Relaxed structures: In2Al3PAs4

One point defect at a time was put into In2Al3PAs4: As vacancy (site 1 of 4); As vacancy (site 2 of 4); In vacancy (next to 4 As). The perfect cell has 30 atoms. Its lattice was held, and the atoms relaxed.

A neutral As vacancy (site 1 of 4) in In2Al3PAs4 (Imm2), 30-atom cell, relaxed in r2SCAN (VASP):
29
Lattice="-4.0953 -4.1061 0 -8.1905 4.1061 0 2.0476 2.0531 -14.5175" pbc="T T T"
Al -9.739 2.057 -14.234
As -6.031 -0.14 -13.384
As -1.977 0.148 -13.37
As -6.128 4.065 -13.164
In -4.052 0.003 -11.683
In -0.033 0.017 -11.567
In -3.952 4.052 -11.646
P -8.193 2.02 -10.102
P -4.1 2.027 -10.094
P -0.019 2.082 -10.076
Al -2.066 -2.069 -8.801
Al -2.086 2.048 -8.775
Al -6.157 2.054 -8.8
As -6.216 0.009 -7.405
As -2.107 -0.024 -7.409
As -6.206 4.105 -7.412
In -4.183 -0.064 -5.757
In -0.064 -0.002 -5.76
In -8.276 0.073 -5.751
As -4.207 2.055 -4.213
As -4.288 -2.11 -4.049
As -8.421 2.119 -4.049
Al -6.258 2.037 -2.866
Al -6.39 -2.131 -2.65
Al -2.309 -1.911 -2.559
As -10.13 -0.018 -1.452
As -6.05 0.019 -1.474
Al -3.632 0.02 -0.69
Al -8.043 -0.034 -0.046

A neutral As vacancy (site 1 of 4) in In2Al3PAs4 (Imm2), 30-atom cell, relaxed in PBEsol (VASP):
29
Lattice="-4.0955 -4.1059 0 -8.191 4.1059 0 2.0478 2.053 -14.4732" pbc="T T T"
Al -9.74 2.064 -14.197
As -6.037 -0.156 -13.347
As -1.991 0.173 -13.342
As -6.141 4.066 -13.118
In -4.06 0.003 -11.648
In -3.96 4.055 -11.617
In -0.051 0.016 -11.537
P -8.196 2.019 -10.083
P -4.103 2.028 -10.073
P -0.021 2.083 -10.053
Al -2.065 -2.07 -8.781
Al -2.088 2.047 -8.753
Al -6.158 2.055 -8.781
As -6.218 0.011 -7.379
As -2.11 -0.026 -7.38
As -6.207 4.103 -7.384
In -4.186 -0.07 -5.734
In -0.063 -0.002 -5.74
In -8.275 0.075 -5.732
As -4.196 2.053 -4.2
As -4.291 -2.113 -4.026
As -8.431 2.118 -4.035
Al -6.258 2.031 -2.864
Al -6.39 -2.154 -2.613
Al -2.308 -1.89 -2.533
As -10.112 -0.015 -1.458
As -6.028 0.016 -1.461
Al -3.603 0.027 -0.693
Al -8.034 -0.038 -0.039

A neutral As vacancy (site 2 of 4) in In2Al3PAs4 (Imm2), 30-atom cell, relaxed in r2SCAN (VASP):
29
Lattice="-4.0953 -4.1061 0 -8.1905 4.1061 0 2.0476 2.0531 -14.5175" pbc="T T T"
As -6.153 0.006 -13.241
As -2.048 0 -13.186
As -6.133 4.1 -13.241
In -4.12 0.001 -11.55
In -8.166 4.106 -11.55
In -4.095 4.106 -11.574
P -8.161 2.035 -10.027
P -4.124 2.071 -10.027
P 0 2.053 -10.024
Al -2.08 2.049 -8.739
Al -10.206 2.057 -8.739
Al -6.143 2.053 -8.673
As -2.048 0 -7.37
As -6.015 -0.049 -7.322
As -6.27 4.155 -7.322
In -8.191 0 -5.897
In -3.957 -0.467 -5.555
In -0.138 0.467 -5.555
As -4.147 1.94 -4.326
As -8.139 2.166 -4.326
Al -6.278 -2.119 -2.923
Al -10.103 2.119 -2.923
Al -6.143 2.053 -2.889
As -10.263 0.042 -1.543
As -6.118 -0.042 -1.543
As -2.048 0 -1.478
Al -12.269 0.016 -0.063
Al -8.191 0 -0.119
Al -4.113 -0.016 -0.063

A neutral As vacancy (site 2 of 4) in In2Al3PAs4 (Imm2), 30-atom cell, relaxed in PBEsol (VASP):
29
Lattice="-4.0955 -4.1059 0 -8.191 4.1059 0 2.0478 2.053 -14.4732" pbc="T T T"
As -6.152 0.007 -13.189
As -6.134 4.099 -13.189
As -2.048 0 -13.144
In -4.118 -0.004 -11.51
In -8.168 4.11 -11.51
In -4.096 4.106 -11.532
P -8.163 2.039 -9.999
P -4.123 2.067 -9.999
P 0 2.053 -9.982
Al -2.085 2.037 -8.705
Al -10.201 2.069 -8.705
Al -6.143 2.053 -8.654
As -6.015 -0.047 -7.304
As -2.048 0 -7.296
As -6.272 4.153 -7.304
In -8.191 0 -5.892
In -4.001 -0.483 -5.529
In -0.095 0.483 -5.529
As -4.135 1.94 -4.33
As -8.151 2.166 -4.33
Al -6.242 -2.096 -2.934
Al -10.14 2.096 -2.934
Al -6.143 2.053 -2.886
As -10.265 0.034 -1.534
As -6.117 -0.034 -1.534
As -2.048 0 -1.5
Al -8.191 0 -0.115
Al -4.105 -0.009 -0.066
Al 0.009 0.009 -0.066

A neutral In vacancy (next to 4 As) in In2Al3PAs4 (Imm2), 30-atom cell, relaxed in r2SCAN (VASP):
29
Lattice="-4.0953 -4.1061 0 -8.1905 4.1061 0 2.0476 2.0531 -14.5175" pbc="T T T"
As -6.143 0.006 -13.198
As -2.047 -0.006 -13.198
As -6.143 4.106 -13.198
In -4.095 0 -11.552
In -8.187 4.088 -11.567
In -4.098 4.124 -11.567
P 0.001 2.026 -10.057
P -4.096 2.08 -10.057
P -8.191 2.053 -10.013
Al -2.048 2.053 -8.769
Al -2.073 -2.033 -8.743
Al -6.118 2.033 -8.743
As -5.892 -0.02 -7.377
As -2.298 0.02 -7.377
As -6.143 4.106 -7.375
In -8.054 -0.132 -5.786
In -0.137 0.132 -5.786
As -4.119 -1.801 -4.249
As -4.071 1.801 -4.249
As -8.191 2.053 -4.218
Al -6.143 -2.053 -2.855
Al -2.086 -2.035 -2.869
Al -6.104 2.035 -2.869
As -10.238 0 -1.467
As -6.159 0.003 -1.437
As -2.031 -0.003 -1.437
Al -8.193 0.006 -0.054
Al -4.095 0 -0.055
Al -8.188 4.1 -0.054

A neutral In vacancy (next to 4 As) in In2Al3PAs4 (Imm2), 30-atom cell, relaxed in PBEsol (VASP):
29
Lattice="-4.0955 -4.1059 0 -8.191 4.1059 0 2.0478 2.053 -14.4732" pbc="T T T"
As -6.144 0.008 -13.145
As -2.047 -0.008 -13.145
As -6.143 4.106 -13.146
In -4.096 0 -11.499
In -8.186 4.083 -11.516
In -4.101 4.129 -11.516
P -0.006 2.021 -10.014
P -8.191 2.053 -9.961
P -4.089 2.085 -10.014
Al -2.08 -2.019 -8.695
Al -6.111 2.019 -8.695
Al -2.048 2.053 -8.707
As -5.806 -0.024 -7.294
As -2.385 0.024 -7.294
As -6.143 4.106 -7.339
In -8.039 -0.139 -5.774
In -0.152 0.139 -5.774
As -4.126 -1.73 -4.308
As -4.065 1.73 -4.308
As -8.191 2.053 -4.222
Al -6.143 -2.053 -2.888
Al -2.106 -2.033 -2.89
Al -6.085 2.033 -2.89
As -10.239 0 -1.482
As -6.16 -0.001 -1.452
As -2.031 0.001 -1.452
Al -8.196 0.008 -0.059
Al -4.096 0 -0.06
Al -8.186 4.098 -0.059
